Relaxed structures: AlN

One point defect at a time was put into AlN: N vacancy; N interstitial; H interstitial. The perfect cell has 54 atoms. Its lattice was held, and the atoms relaxed.

A neutral N vacancy in AlN (F-43m), 54-atom cell, spin-polarized, relaxed in PBEsol (VASP):
{"group": "F-43m", "cell": {"a": 13.133}, "sites": [["Al", "4a", 0, 0, 0], ["Al", "16e", 0.1657, 0.1657, 0.6657], ["Al", "16e", 0.1669, 0.1669, 0.3331], ["Al", "24f", 0, 0, 0.3337], ["Al", "48h", 0.0004, 0.1668, 0.1668], ["N", "16e", 0.0833, 0.0833, 0.0833], ["N", "16e", 0.0834, 0.0834, 0.4166], ["N", "24g", 0.0834, 0.25, 0.25], ["N", "48h", 0.0835, 0.0835, 0.7503]]}

A neutral N interstitial in AlN (F-43m), 54-atom cell, spin-polarized, relaxed in PBEsol (VASP):
55
Lattice="0 6.5663 6.5663 6.5663 0 6.5663 6.5663 6.5663 0" pbc="T T T"
Al 2.194 2.189 0.006
Al 6.564 6.564 0.011
Al 4.402 2.2 2.227
Al 2.203 4.342 2.216
Al 4.388 6.564 2.187
N 7.371 7.308 2.993
N 3.404 3.366 3.321
N 5.464 5.449 3.276
N 7.832 8.51 3.454
Al 4.407 0.007 4.404
Al 6.587 2.199 4.403
Al 4.436 4.432 4.414
Al 8.773 4.386 4.395
Al 6.512 6.478 4.416
Al 2.203 6.559 4.392
Al 4.384 8.756 4.383
Al 6.593 10.908 4.392
Al 2.448 2.438 4.636
N 5.497 3.309 5.498
N 3.321 5.504 5.51
N 7.686 5.494 5.49
N 5.511 7.674 5.476
N 9.907 7.668 5.53
N 7.698 9.933 5.593
Al 4.417 2.216 6.605
Al 2.225 4.432 6.625
Al 6.593 4.404 6.584
Al 4.41 6.604 6.599
Al 8.781 6.574 6.596
Al 6.605 8.767 6.591
Al 4.389 10.936 6.578
N 7.672 3.298 7.624
N 12.01 7.666 7.632
N 5.494 5.495 7.683
N 9.856 5.456 7.673
N 3.288 7.674 7.7
N 7.688 7.666 7.687
N 5.48 9.835 7.669
N 9.876 9.875 7.686
N 7.653 12.016 7.653
Al 6.515 2.246 8.704
Al 2.228 6.478 8.701
Al 4.395 4.404 8.781
Al 6.599 6.569 8.788
Al 8.78 8.765 8.776
Al 6.571 10.933 8.76
N 7.682 5.451 9.871
N 5.498 7.666 9.876
N 9.863 7.652 9.862
N 7.678 9.86 9.867
N 12.002 9.865 9.861
N 9.867 12.061 9.875
N 9.86 9.843 12.049
N 12.05 12.022 12.045
N 7.673 7.652 12.052

A neutral H interstitial in AlN (F-43m), 54-atom cell, spin-polarized, relaxed in PBEsol (VASP):
{"group": "R3m", "cell": {"a": 9.286, "c": 22.746}, "sites": [["Al", "3a", 0, 0, 0.0001], ["Al", "3a", 0, 0, 0.3338], ["Al", "3a", 0, 0, 0.6668], ["Al", "9b", 0.1092, 0.5546, 0.556], ["Al", "9b", 0.1106, 0.2213, 0.5568], ["Al", "9b", 0.1109, 0.2217, 0.2227], ["Al", "9b", 0.2133, 0.4265, 0.445], ["Al", "9b", 0.2208, 0.1104, 0.1115], ["Al", "9b", 0.2217, 0.1109, 0.4454], ["Al", "18c", 0.0014, 0.3338, 0.0002], ["H", "3a", 0, 0, 0.8027], ["N", "3a", 0, 0, 0.0834], ["N", "3a", 0, 0, 0.4173], ["N", "3a", 0, 0, 0.7561], ["N", "9b", 0.1106, 0.2213, 0.6407], ["N", "9b", 0.111, 0.222, 0.9723], ["N", "9b", 0.111, 0.222, 0.306], ["N", "9b", 0.2219, 0.1109, 0.1947], ["N", "9b", 0.222, 0.111, 0.8611], ["N", "9b", 0.2222, 0.1111, 0.5287], ["N", "18c", 0.0008, 0.3357, 0.7501]]}
